Relaxed structures: Ga3B2P3Sb2

In Ga3B2P3Sb2 at 4 GPa, every Ga atom was replaced by Al or In. Each began in the structure of Ga3B2P3Sb2, and the atoms and the lattice relaxed at 4 GPa within its symmetry.

Al3B2P3Sb2 (R3m), at 4 GPa, relaxed in PBE (VASP):
{"group": "R3m", "cell": {"a": 3.73, "c": 47.604}, "sites": [["Al", "3a", 0, 0, 0.2071], ["Al", "3a", 0, 0, 0.3905], ["Al", "3a", 0, 0, 0.8073], ["B", "3a", 0, 0, 0.6012], ["B", "3a", 0, 0, 0.9981], ["P", "3a", 0, 0, 0.0393], ["P", "3a", 0, 0, 0.2564], ["P", "3a", 0, 0, 0.8558], ["Sb", "3a", 0, 0, 0.4455], ["Sb", "3a", 0, 0, 0.6488]]}

In3B2P3Sb2 (R3m), at 4 GPa, relaxed in PBE (VASP):
{"group": "R3m", "cell": {"a": 3.567, "c": 57.699}, "sites": [["B", "3a", 0, 0, 0.6065], ["B", "3a", 0, 0, 0.994], ["In", "3a", 0, 0, 0.2191], ["In", "3a", 0, 0, 0.3846], ["In", "3a", 0, 0, 0.8148], ["P", "3a", 0, 0, 0.0268], ["P", "3a", 0, 0, 0.2633], ["P", "3a", 0, 0, 0.8619], ["Sb", "3a", 0, 0, 0.4329], ["Sb", "3a", 0, 0, 0.6461]]}
